Cd2CoWO6 (P21/c)

The starting structure is that of Ca2FeWO6 (P21/c), with Fe replaced by Co, and Ca replaced by Cd.

VASP relaxed the atoms and the lattice in PBE+U, with PBE PAW potentials (O, Co, Cd, W_sv), a 520 eV cutoff, Gaussian smearing of 0.05 eV, U = 3.32 eV on Co d, U = 6.2 eV on W d and 5×4×3 k-points along the computed cell's own vectors. r2SCAN was run once at that geometry, with no U, from the same starting spins. The spins are collinear and spin–orbit coupling is left out, so no moment has an orbital part. An atom's moment is the part within a sphere round it, so the atoms' moments needn't add up to the cell's. In a test, such moments on V to Ni lay typically 0.2 to 0.4 μB from measured ordered moments. In a test, a search of spin orders like the one below ended with antiparallel spins for three in four known antiferromagnets, and with parallel ones for seven in eight ferromagnets.

Computing times, on virtual CPUs of a shared Intel Xeon server
Method | k-points | Work | Runs | Total CPU time
PBE+U (VASP) | 5×4×3 | 1 cell of 20 atoms, relaxed | 3 | 5.9 h
r2SCAN (VASP) | 5×4×3 | 1 cell of 20 atoms, fixed geometry | 1 | 87 min
A total includes any relaxation, mostly from another method's geometry, and further runs for band edges, spin states, other properties or references, whose cells and meshes can differ.

The PBE+U formation energy is against the pure elements, each relaxed by the same method but with no U on Co or W. It includes the fitted corrections of Wang et al. (2021) that the Materials Project uses: −0.687 eV for each O, −1.638 eV for each Co and −4.438 eV for each W. In a test on known compounds, such values lay typically 0.05 eV per atom from measured enthalpies, and over 0.18 in one case of ten. It doesn't show whether the crystal is stable against other compounds.

Property | Method and value
Net spin moment of the 20-atom cell | PBE+U gives 6.00 μB, r2SCAN gives 6.00 μB
Formation energy | PBE+U gives −1.713 eV/atom
Volume | PBE+U gives 11.99 Å³ per atom

In PBE+U the state given has parallel spins, and a gap at the computed k-points. Its spins started with sizes of 4 μB on Co and 0.6 μB on W. The crystal was first relaxed from a start with parallel spins, and one other pattern of signs was then tried at that geometry. The first state is the one given. The other had antiparallel spins that cancel, and lay within 1 meV per atom of Co of it, above or below. So small a difference leaves the true order open. The relaxation kept the symmetry of the atoms and their starting spins. Any distortions of under 0.02 Å were then averaged out.

The crystal is monoclinic, P21/c (No. 14), with a = 5.436 Å, b = 5.568 Å, c = 9.594 Å, β = 124.3°. These and the sites are of the conventional cell, and the computed one has 20 atoms.

Element | Site | Position | Spin moment in PBE+U (μB) | Spin moment in r2SCAN (μB)
O | 4e | 0.8770, 0.2113, 0.0619 | 0.03 | 0.04
O | 4e | 0.2437, 0.1927, 0.4518 | 0.03 | 0.04
O | 4e | 0.6599, 0.0438, 0.2632 | 0.02 | 0.04
Co | 2b | 1/2, 0, 0 | 2.74 | 2.71
Cd | 4e | 0.2399, 0.9554, 0.2512 | 0.00 | 0.00
W | 2c | 0, 0, 1/2 | 0.05 | 0.02